Crystal record: BiScTe3 (R3m)

BiScTe3 was derived from BiSbTe3 (R3m; itself made from Bi2Te3 by substitution) by replacing Sb by Sc.

We optimised the atoms and lattice with plane-wave r2SCAN in VASP, keeping the symmetry. For comparison we relaxed it with PBEsol (VASP) and the machine-learned potential PET-OMAD-S.

Computing times, on virtual CPUs of a shared AMD EPYC server
Method | k-points | One run
r2SCAN (VASP) | 9×9×9 | 4.7 min on 2 CPUs
PBEsol (VASP) | 9×9×9 | 3 min on 1 CPU
LAK (VASP) | 9×9×9 | 8.8 min on 2 CPUs
PET-OMAD-S | n/a | under 1 s on 1 CPU
One run is the wall time to compute the 5-atom cell from scratch, at fixed geometry with those k-points, plus any analysis of its bands, orbitals and charges, which differs between methods.

Spin-orbit coupling is left out of the properties listed below, though the crystal holds Bi and Te.

data_BiScTe3
_symmetry_space_group_name_H-M 'R3m'
_symmetry_Int_Tables_number 160
_cell_length_a 4.275
_cell_length_b 4.275
_cell_length_c 31.394
_cell_angle_alpha 90
_cell_angle_beta 90
_cell_angle_gamma 120
loop_
_atom_site_label
_atom_site_fract_x
_atom_site_fract_y
_atom_site_fract_z
Sc1 0 0 0.5933
Te1 0 0 0.4119
Te2 0 0 0.8012
Te3 0 0 0.9725
Bi1 0 0 0.1961

Band gap (eV): r2SCAN gives 0.61, PBEsol gives 0.44
Formation energy (eV/atom): r2SCAN gives −0.404, PBEsol gives −0.338, PET-OMAD-S gives −0.329
Volume per atom (Å³): r2SCAN gives 33.13, PBEsol gives 30.50, PET-OMAD-S gives 30.24
Harmonic-mean electron mass (m_e): r2SCAN gives 0.122
Harmonic-mean hole mass (m_e): r2SCAN gives 0.35, PBEsol gives 0.23

In r2SCAN the gap is indirect; the valence edge is mainly Te p; the conduction edge is mainly Te p and Bi p. MS-PBEl in the program VASP has no result, as it relaxes the crystal to another structure.

At 0 K, PET-OMAD-S finds almost no stiffness against one strain.